Computed properties of MgY2GeS6 (P-6m2)

The starting structure is that of YMnO3 (P6_3/mmc), with Mn replaced by equal parts of Mg and Ge and O replaced by S in one ordered arrangement.

How was it computed?
The geometry is from PBE (VASP, 500 eV cutoff) under symmetry constraints. Values from the machine-learned potential PET-MAD-S 1.6 and PBEsol (Quantum ESPRESSO) follow a separate relaxation.

Computing times, on virtual CPUs of a shared server
Method | k-points | One run
PBE (VASP) | 8×8×2 | not given
PBEsol (Quantum ESPRESSO) | 8×8×2 | 2.2 min on 4 CPUs
r2SCAN (VASP) | 8×8×2 | not given
PET-MAD-S 1.6 | n/a | under 1 s on 1 CPU
One run is the wall time to compute the 10-atom cell from scratch, at fixed geometry with those k-points, plus any analysis of its bands, orbitals and charges, which differs between methods.

A machine-learned potential finds that this structure, once disturbed, distorts and gains at least 62 meV per atom. The density of states is a broadened average over interpolated bands, and can be 20% or more from the value at the Fermi level itself. The formation energy's elemental references include the S8 molecule.

What does the calculation predict?
Formation energy (eV/atom): PBE gives −1.223, PET-MAD-S 1.6 gives −1.465, PBEsol gives −1.270
Volume per atom (Å³): PBE gives 23.71, PET-MAD-S 1.6 gives 23.51, PBEsol gives 22.81
Bulk modulus (GPa): PET-MAD-S 1.6 gives 63
Density of states at E_F (states/eV per atom): PBE gives 0.44, PBEsol gives 0.37

It has no band gap in PBE, and the states at the Fermi level are mainly S p.

What is known of its stability?
At 0 K, PET-MAD-S 1.6 finds it unstable, with imaginary vibration at the zone centre (down to 53i cm⁻¹).

Where are the atoms?
data_MgY2GeS6
_symmetry_space_group_name_H-M 'P-6m2'
_symmetry_Int_Tables_number 187
_cell_length_a 4.233
_cell_length_b 4.233
_cell_length_c 15.282
_cell_angle_alpha 90
_cell_angle_beta 90
_cell_angle_gamma 120
loop_
_atom_site_label
_atom_site_fract_x
_atom_site_fract_y
_atom_site_fract_z
Mg1 0.6667 0.3333 0.5
S1 0.3333 0.6667 0.1574
S2 0.6667 0.3333 0.3265
S3 0 0 0
S4 0 0 0.5
Ge1 0.3333 0.6667 0
Y1 0 0 0.2512